Relaxed structures: Sr7Bi3O2

One point defect at a time was put into Sr7Bi3O2: O vacancy; Bi-on-Sr antisite (site 3 of 3). The perfect cell has 24 atoms. Its lattice was held, and the atoms relaxed.

Sr7Bi3O2 (I4/mmm), relaxed in r2SCAN:
{"group": "I4/mmm", "cell": {"a": 5.033, "c": 28.771}, "sites": [["Bi", "2b", 0, 0, 0.5], ["Bi", "4e", 0, 0, 0.3211], ["O", "4e", 0, 0, 0.0872], ["Sr", "2a", 0, 0, 0], ["Sr", "4e", 0, 0, 0.2025], ["Sr", "8g", 0, 0.5, 0.094]]}

Sr7Bi3O2 (I4/mmm), relaxed in r2SCAN+D4:
{"group": "I4/mmm", "cell": {"a": 5.023, "c": 28.616}, "sites": [["Bi", "2b", 0, 0, 0.5], ["Bi", "4e", 0, 0, 0.321], ["O", "4e", 0, 0, 0.0877], ["Sr", "2a", 0, 0, 0], ["Sr", "4e", 0, 0, 0.2021], ["Sr", "8g", 0, 0.5, 0.094]]}

A neutral O vacancy in Sr7Bi3O2 (I4/mmm), 24-atom cell, relaxed in r2SCAN:
23
Lattice="-5.0332 5.0332 0 -5.0332 -5.0332 0 2.5166 2.5166 14.3854" pbc="T T T"
O -5.033 0 2.428
Sr -5.033 -2.458 2.757
Sr -7.491 0.001 2.757
Sr -2.575 -0.001 2.757
Sr -5.034 2.458 2.757
Bi -2.517 -2.517 5.189
Bi -2.517 2.517 5.181
Sr -5.033 0 5.927
Sr 0 0 5.883
Sr -2.517 -2.517 8.605
Sr -2.517 2.517 8.58
Bi -5.033 0 9.256
Bi 0 0 9.256
Sr -2.516 0.007 11.649
Sr -5.026 2.518 11.649
Sr -0.007 2.516 11.649
Sr -2.518 5.026 11.649
O -2.517 -2.517 11.776
O -2.517 2.517 11.83
Sr -2.517 -2.517 14.261
Sr -2.517 2.517 14.344
Bi -5.033 0 14.361
Bi 0 0 14.363

A neutral O vacancy in Sr7Bi3O2 (I4/mmm), 24-atom cell, relaxed in PBEsol:
23
Lattice="-4.9911 4.9911 0 -4.9911 -4.9911 0 2.4956 2.4956 14.1725" pbc="T T T"
O -4.991 0 2.409
Sr -4.991 -2.437 2.715
Sr -7.428 0 2.715
Sr -2.554 0 2.715
Sr -4.992 2.437 2.715
Bi -2.496 -2.496 5.113
Bi -2.496 2.496 5.106
Sr -4.991 0 5.826
Sr 0 0 5.796
Sr -2.496 -2.496 8.495
Sr -2.496 2.496 8.474
Bi -4.991 0 9.119
Bi 0 0 9.121
Sr -2.495 0.006 11.475
Sr -4.985 2.496 11.475
Sr -0.006 2.495 11.475
Sr -2.496 4.985 11.475
O -2.496 -2.496 11.584
O -2.496 2.496 11.634
Sr -2.496 -2.496 14.05
Sr -2.496 2.496 14.126
Bi -4.991 0 14.155
Bi 0 0 14.157

A neutral O vacancy in Sr7Bi3O2 (I4/mmm), 24-atom cell, relaxed in r2SCAN+D4:
23
Lattice="-5.0228 5.0228 0 -5.0228 -5.0228 0 2.5114 2.5114 14.3078" pbc="T T T"
O -5.023 0 2.428
Sr -5.022 -2.456 2.741
Sr -7.479 0.001 2.741
Sr -2.567 -0.001 2.741
Sr -5.023 2.456 2.741
Bi -2.511 -2.511 5.165
Bi -2.511 2.511 5.157
Sr -5.023 0 5.884
Sr 0 0 5.851
Sr -2.511 2.511 8.543
Sr -2.511 -2.511 8.57
Bi -5.023 0 9.203
Bi 0 0 9.206
Sr -2.511 0.007 11.586
Sr -5.016 2.512 11.586
Sr -0.007 2.511 11.586
Sr -2.512 5.016 11.586
O -2.511 -2.511 11.698
O -2.511 2.511 11.755
Sr -2.511 -2.511 14.185
Bi -5.023 0 14.286
Bi 0 0 14.287
Sr -2.511 2.511 14.267

A neutral Bi-on-Sr antisite (site 3 of 3) in Sr7Bi3O2 (I4/mmm), 24-atom cell, relaxed in r2SCAN:
24
Lattice="-5.0332 5.0332 0 -5.0332 -5.0332 0 2.5166 2.5166 14.3854" pbc="T T T"
Sr -5.036 0.25 0.076
Sr -5.031 4.783 0.076
O -5.034 -0.083 2.582
O 0.001 0.083 2.582
Sr -5.033 -2.517 2.693
Sr -7.55 0 2.803
Sr -2.517 0 2.801
Bi -5.033 2.517 2.784
Bi -2.818 -2.516 5.298
Bi -2.215 2.516 5.298
Sr -5.036 0.211 5.729
Sr -5.031 4.822 5.729
Sr -2.597 -2.503 8.596
Sr -2.436 2.503 8.596
Bi -5.027 0.036 9.216
Bi -5.04 4.997 9.216
Sr -2.517 5.033 11.539
Sr -2.517 0 11.67
Sr -5.033 2.517 11.667
Sr 0 2.517 11.692
O -7.559 2.464 11.802
O -2.507 2.57 11.802
Bi -4.862 0 14.19
Bi -0.171 0 14.19

A neutral Bi-on-Sr antisite (site 3 of 3) in Sr7Bi3O2 (I4/mmm), 24-atom cell, relaxed in PBEsol:
24
Lattice="-4.9911 4.9911 0 -4.9911 -4.9911 0 2.4956 2.4956 14.1725" pbc="T T T"
Sr -4.992 0.232 0.071
Sr -4.99 4.759 0.071
O -4.991 -0.071 2.587
O 0 0.071 2.587
Sr -4.991 -2.496 2.654
Sr -7.487 0 2.738
Sr -2.496 0 2.737
Bi -4.991 2.496 2.768
Bi -2.766 -2.495 5.184
Bi -2.225 2.495 5.184
Sr -4.994 0.197 5.605
Sr -4.989 4.794 5.605
Sr -2.562 -2.484 8.46
Sr -2.429 2.484 8.46
Bi -4.984 0.031 9.068
Bi -4.998 4.96 9.068
Sr -2.496 4.991 11.371
Sr -2.496 0 11.498
Sr -4.991 2.496 11.502
Sr 0 2.496 11.518
O -7.494 2.447 11.647
O -2.488 2.544 11.647
Bi -4.836 0 14.02
Bi -0.155 0 14.02

A neutral Bi-on-Sr antisite (site 3 of 3) in Sr7Bi3O2 (I4/mmm), 24-atom cell, relaxed in r2SCAN+D4:
24
Lattice="-5.0228 5.0228 0 -5.0228 -5.0228 0 2.5114 2.5114 14.3078" pbc="T T T"
Sr -5.025 0.254 0.077
Sr -5.021 4.769 0.077
O -5.023 -0.081 2.58
O 0.001 0.081 2.58
Sr -5.023 -2.511 2.678
Sr -7.534 0 2.787
Sr -2.511 0 2.786
Bi -5.023 2.511 2.776
Bi -2.813 -2.51 5.269
Bi -2.21 2.51 5.269
Sr -5.025 0.213 5.688
Sr -5.02 4.81 5.688
Sr -2.588 -2.498 8.553
Sr -2.435 2.498 8.553
Bi -5.016 0.036 9.161
Bi -5.029 4.987 9.161
Sr -2.511 5.023 11.474
Sr -2.511 0 11.604
Sr -5.023 2.511 11.604
Sr 0 2.511 11.627
O -7.544 2.459 11.732
O -2.502 2.564 11.732
Bi -4.85 0 14.119
Bi -0.173 0 14.119
